YInAl2N4 (Pmmm)

This crystal was derived from YScAl2N4 (Pmmm; itself made from ScN by substitution) by replacing Sc by In.

How was it computed?
PBEsol: plane-wave DFT (Quantum ESPRESSO), gave the structure
HSE03: hybrid DFT (VASP), at the PBEsol geometry
MACE-MPA-0: machine-learned potential, relaxed for itself
r2SCAN: meta-GGA DFT (VASP), at the PBEsol geometry

Computing times, on virtual CPUs of a shared server
Method | k-points | One run
PBEsol (Quantum ESPRESSO) | 8×6×4 | 2.2 min on 2 CPUs
r2SCAN (VASP) | 8×6×4 | not given
HSE03 (VASP) | 5×3×2 | not given
MACE-MPA-0 | n/a | under 1 s on 1 CPU
One run is the wall time to compute the 8-atom cell from scratch, at fixed geometry with those k-points, plus any analysis of its bands, orbitals and charges, which differs between methods.

A machine-learned potential finds that this structure, once disturbed, distorts and gains at least 181 meV per atom.

Where are the atoms?
data_YInAl2N4
_symmetry_space_group_name_H-M 'Pmmm'
_symmetry_Int_Tables_number 47
_cell_length_a 3.18
_cell_length_b 4.528
_cell_length_c 6.268
_cell_angle_alpha 90
_cell_angle_beta 90
_cell_angle_gamma 90
loop_
_atom_site_label
_atom_site_fract_x
_atom_site_fract_y
_atom_site_fract_z
N1 0 0.5 0.5
N2 0.5 0 0.2571
N3 0 0.5 0
Al1 0.5 0.5 0.2541
In1 0 0 0.5
Y1 0 0 0

Y has 6 N at 2.26 Å; Al has 6 N at 2.21 to 2.26 Å; In has 6 N at 2.20 to 2.26 Å.

What does the calculation predict?
Property | PBEsol | HSE03 | MACE-MPA-0 | r2SCAN
Band gap (eV) | 0.88 | 1.87 | n/a | 1.51
Formation energy (eV/atom) | −0.771 | n/a | −0.674 | n/a
Volume per atom (Å³) | 11.28 | n/a | 11.59 | n/a

In PBEsol the gap is indirect; the valence edge is mainly N p.

What is known of its stability?
At 0 K, MACE-MPA-0 finds it unstable, with imaginary vibration at the zone centre (down to 340i cm⁻¹).